Relaxed structures: V7Mo

In V7Mo, one Mo atom in 4 was replaced by Ti, Fe or Ta. All runs used one cell of 32 atoms, in which the atoms and the lattice relaxed.

V7Mo (R-3m), relaxed in r2SCAN:
{"group": "R-3m", "cell": {"a": 8.406, "c": 10.615}, "sites": [["Mo", "6c", 0, 0, 0.3724], ["V", "6c", 0, 0, 0.1222], ["V", "18h", 0, 0.5, 0.6244], ["V", "18h", 0.0004, 0.5002, 0.1258]]}

V7Mo (R-3m), relaxed in PBEsol:
{"group": "R-3m", "cell": {"a": 8.373, "c": 10.453}, "sites": [["Mo", "6c", 0, 0, 0.3725], ["V", "6c", 0, 0, 0.1225], ["V", "18h", 0.0002, 0.5001, 0.8742], ["V", "18h", 0.0006, 0.5003, 0.6243]]}

V7Mo (R-3m), relaxed in HSE12 (doubtful: it relaxed to a cell whose proportions differ from the given one's by over 8%):
{"group": "R-3m", "cell": {"a": 8.079, "c": 11.295}, "sites": [["Mo", "6c", 0, 0, 0.3729], ["V", "6c", 0, 0, 0.1219], ["V", "18h", 0.0001, 0.5, 0.624], ["V", "18h", 0.0002, 0.5001, 0.874]]}

V7Mo (R-3m), relaxed in HSE06 (doubtful: it relaxed to a cell whose proportions differ from the given one's by over 8%):
{"group": "R-3m", "cell": {"a": 8.138, "c": 11.162}, "sites": [["Mo", "6c", 0, 0, 0.3724], ["V", "6c", 0, 0, 0.121], ["V", "18h", 0.0005, 0.5002, 0.376], ["V", "18h", 0.0006, 0.5003, 0.126]]}

Ti substituting for Mo in V7Mo (R-3m), 1 in 4, relaxed in r2SCAN:
{"group": "R3m", "cell": {"a": 8.466, "c": 20.985}, "sites": [["Mo", "3a", 0, 0, 0.1864], ["Mo", "3a", 0, 0, 0.3132], ["Mo", "3a", 0, 0, 0.6868], ["Ti", "3a", 0, 0, 0.8144], ["V", "3a", 0, 0, 0.0604], ["V", "3a", 0, 0, 0.4381], ["V", "3a", 0, 0, 0.5628], ["V", "3a", 0, 0, 0.94], ["V", "9b", 0.0016, 0.5008, 0.9374], ["V", "9b", 0.0049, 0.5025, 0.5611], ["V", "9b", 0.0081, 0.5041, 0.1887], ["V", "9b", 0.1667, 0.3334, 0.646], ["V", "9b", 0.1671, 0.3343, 0.1451], ["V", "9b", 0.1673, 0.3346, 0.0204], ["V", "9b", 0.1688, 0.3376, 0.3976], ["V", "9b", 0.1698, 0.3395, 0.7696]]}

Ti substituting for Mo in V7Mo (R-3m), 1 in 4, relaxed in PBEsol:
{"group": "R3m", "cell": {"a": 8.415, "c": 20.735}, "sites": [["Mo", "3a", 0, 0, 0.1863], ["Mo", "3a", 0, 0, 0.3132], ["Mo", "3a", 0, 0, 0.6868], ["Ti", "3a", 0, 0, 0.8142], ["V", "3a", 0, 0, 0.0607], ["V", "3a", 0, 0, 0.4382], ["V", "3a", 0, 0, 0.5626], ["V", "3a", 0, 0, 0.9399], ["V", "9b", 0.0007, 0.5004, 0.9373], ["V", "9b", 0.0049, 0.5025, 0.5614], ["V", "9b", 0.0071, 0.5035, 0.1886], ["V", "9b", 0.1668, 0.3337, 0.0206], ["V", "9b", 0.167, 0.3339, 0.6459], ["V", "9b", 0.1674, 0.3348, 0.1452], ["V", "9b", 0.1683, 0.3367, 0.3974], ["V", "9b", 0.1694, 0.3389, 0.7697]]}

Ti substituting for Mo in V7Mo (R-3m), 1 in 4, relaxed in HSE06 (doubtful: it relaxed to a cell whose proportions differ from the given one's by over 8%):
{"group": "R3m", "cell": {"a": 8.143, "c": 22.384}, "sites": [["Mo", "3a", 0, 0, 0.1879], ["Mo", "3a", 0, 0, 0.3139], ["Mo", "3a", 0, 0, 0.688], ["Ti", "3a", 0, 0, 0.816], ["V", "3a", 0, 0, 0.061], ["V", "3a", 0, 0, 0.4376], ["V", "3a", 0, 0, 0.5614], ["V", "3a", 0, 0, 0.9374], ["V", "9b", 0.001, 0.5005, 0.6871], ["V", "9b", 0.0012, 0.5006, 0.8118], ["V", "9b", 0.0014, 0.5007, 0.312], ["V", "9b", 0.0038, 0.5019, 0.5618], ["V", "9b", 0.0129, 0.5065, 0.1882], ["V", "9b", 0.1672, 0.3344, 0.2711], ["V", "9b", 0.1683, 0.3367, 0.3971], ["V", "9b", 0.1719, 0.3437, 0.7698]]}

Fe substituting for Mo in V7Mo (R-3m), 1 in 4, relaxed in r2SCAN:
{"group": "R3m", "cell": {"a": 8.317, "c": 21.355}, "sites": [["Fe", "3a", 0, 0, 0.8142], ["Mo", "3a", 0, 0, 0.1853], ["Mo", "3a", 0, 0, 0.3138], ["Mo", "3a", 0, 0, 0.6874], ["V", "3a", 0, 0, 0.0615], ["V", "3a", 0, 0, 0.4402], ["V", "3a", 0, 0, 0.5598], ["V", "3a", 0, 0, 0.9368], ["V", "9b", 0.0001, 0.5, 0.3119], ["V", "9b", 0.0003, 0.5002, 0.6884], ["V", "9b", 0.0018, 0.5009, 0.5621], ["V", "9b", 0.0089, 0.5045, 0.4381], ["V", "9b", 0.1668, 0.3336, 0.1455], ["V", "9b", 0.1669, 0.3337, 0.2701], ["V", "9b", 0.1684, 0.3368, 0.3971], ["V", "9b", 0.1708, 0.3415, 0.5204]]}

Fe substituting for Mo in V7Mo (R-3m), 1 in 4, relaxed in PBEsol:
{"group": "R3m", "cell": {"a": 8.298, "c": 20.966}, "sites": [["Fe", "3a", 0, 0, 0.8143], ["Mo", "3a", 0, 0, 0.1855], ["Mo", "3a", 0, 0, 0.3138], ["Mo", "3a", 0, 0, 0.6876], ["V", "3a", 0, 0, 0.0614], ["V", "3a", 0, 0, 0.4397], ["V", "3a", 0, 0, 0.5603], ["V", "3a", 0, 0, 0.9365], ["V", "9b", 0.0013, 0.5006, 0.6882], ["V", "9b", 0.0029, 0.5014, 0.562], ["V", "9b", 0.0073, 0.5036, 0.4381], ["V", "9b", 0.1668, 0.3336, 0.6452], ["V", "9b", 0.1671, 0.3342, 0.1455], ["V", "9b", 0.1673, 0.3347, 0.2702], ["V", "9b", 0.1682, 0.3364, 0.3972], ["V", "9b", 0.1699, 0.3397, 0.5205]]}

Fe substituting for Mo in V7Mo (R-3m), 1 in 4, relaxed in HSE06:
{"group": "R3m", "cell": {"a": 8.118, "c": 22.1}, "sites": [["Fe", "3a", 0, 0, 0.8138], ["Mo", "3a", 0, 0, 0.1849], ["Mo", "3a", 0, 0, 0.3138], ["Mo", "3a", 0, 0, 0.6874], ["V", "3a", 0, 0, 0.0609], ["V", "3a", 0, 0, 0.4415], ["V", "3a", 0, 0, 0.5597], ["V", "3a", 0, 0, 0.9373], ["V", "9b", 0.0006, 0.5003, 0.5625], ["V", "9b", 0.0008, 0.5004, 0.3118], ["V", "9b", 0.0012, 0.5006, 0.6889], ["V", "9b", 0.0095, 0.5048, 0.4381], ["V", "9b", 0.1667, 0.3333, 0.2697], ["V", "9b", 0.1673, 0.3345, 0.1456], ["V", "9b", 0.1675, 0.3351, 0.3968], ["V", "9b", 0.1727, 0.3454, 0.5201]]}

Ta substituting for Mo in V7Mo (R-3m), 1 in 4, relaxed in r2SCAN:
{"group": "R3m", "cell": {"a": 8.467, "c": 21.072}, "sites": [["Mo", "3a", 0, 0, 0.1868], ["Mo", "3a", 0, 0, 0.3135], ["Mo", "3a", 0, 0, 0.6858], ["Ta", "3a", 0, 0, 0.8138], ["V", "3a", 0, 0, 0.0605], ["V", "3a", 0, 0, 0.438], ["V", "3a", 0, 0, 0.5627], ["V", "3a", 0, 0, 0.9404], ["V", "9b", 0.0024, 0.5012, 0.9377], ["V", "9b", 0.0026, 0.5013, 0.5619], ["V", "9b", 0.0092, 0.5046, 0.1888], ["V", "9b", 0.1668, 0.3335, 0.6458], ["V", "9b", 0.1669, 0.3337, 0.1453], ["V", "9b", 0.1675, 0.335, 0.0205], ["V", "9b", 0.1679, 0.3357, 0.3971], ["V", "9b", 0.1706, 0.3413, 0.7691]]}

Ta substituting for Mo in V7Mo (R-3m), 1 in 4, relaxed in PBEsol:
{"group": "R3m", "cell": {"a": 8.414, "c": 20.844}, "sites": [["Mo", "3a", 0, 0, 0.3143], ["Mo", "3a", 0, 0, 0.6865], ["Mo", "3a", 0, 0, 0.8133], ["Ta", "3a", 0, 0, 0.1861], ["V", "3a", 0, 0, 0.0595], ["V", "3a", 0, 0, 0.4378], ["V", "3a", 0, 0, 0.5621], ["V", "3a", 0, 0, 0.9391], ["V", "9b", 0.0007, 0.5003, 0.6876], ["V", "9b", 0.0008, 0.5004, 0.188], ["V", "9b", 0.0009, 0.5005, 0.3127], ["V", "9b", 0.0013, 0.5006, 0.9365], ["V", "9b", 0.0071, 0.5036, 0.564], ["V", "9b", 0.1674, 0.3349, 0.3958], ["V", "9b", 0.1678, 0.3356, 0.7711], ["V", "9b", 0.1708, 0.3417, 0.1446]]}

Ta substituting for Mo in V7Mo (R-3m), 1 in 4, relaxed in HSE12 (doubtful: it relaxed to a cell whose proportions differ from the given one's by over 8%):
{"group": "R3m", "cell": {"a": 8.087, "c": 22.765}, "sites": [["Mo", "3a", 0, 0, 0.1877], ["Mo", "3a", 0, 0, 0.3134], ["Mo", "3a", 0, 0, 0.6873], ["Ta", "3a", 0, 0, 0.8143], ["V", "3a", 0, 0, 0.0616], ["V", "3a", 0, 0, 0.4379], ["V", "3a", 0, 0, 0.5617], ["V", "3a", 0, 0, 0.9383], ["V", "9b", 0.0001, 0.5001, 0.687], ["V", "9b", 0.0001, 0.5001, 0.312], ["V", "9b", 0.0002, 0.5001, 0.812], ["V", "9b", 0.0028, 0.5014, 0.5623], ["V", "9b", 0.0129, 0.5065, 0.1888], ["V", "9b", 0.1667, 0.3335, 0.2711], ["V", "9b", 0.1671, 0.3343, 0.3967], ["V", "9b", 0.1721, 0.3442, 0.7693]]}

Ta substituting for Mo in V7Mo (R-3m), 1 in 4, relaxed in HSE06 (doubtful: it relaxed to a cell whose proportions differ from the given one's by over 8%):
{"group": "R3m", "cell": {"a": 8.15, "c": 22.444}, "sites": [["Mo", "3a", 0, 0, 0.3132], ["Mo", "3a", 0, 0, 0.6862], ["Mo", "3a", 0, 0, 0.8123], ["Ta", "3a", 0, 0, 0.1856], ["V", "3a", 0, 0, 0.0611], ["V", "3a", 0, 0, 0.439], ["V", "3a", 0, 0, 0.562], ["V", "3a", 0, 0, 0.9389], ["V", "9b", 0.0004, 0.5002, 0.3129], ["V", "9b", 0.002, 0.501, 0.9366], ["V", "9b", 0.0097, 0.5049, 0.5641], ["V", "9b", 0.1668, 0.3335, 0.3955], ["V", "9b", 0.167, 0.334, 0.0214], ["V", "9b", 0.1672, 0.3345, 0.5213], ["V", "9b", 0.1674, 0.3347, 0.7709], ["V", "9b", 0.1724, 0.3449, 0.1445]]}
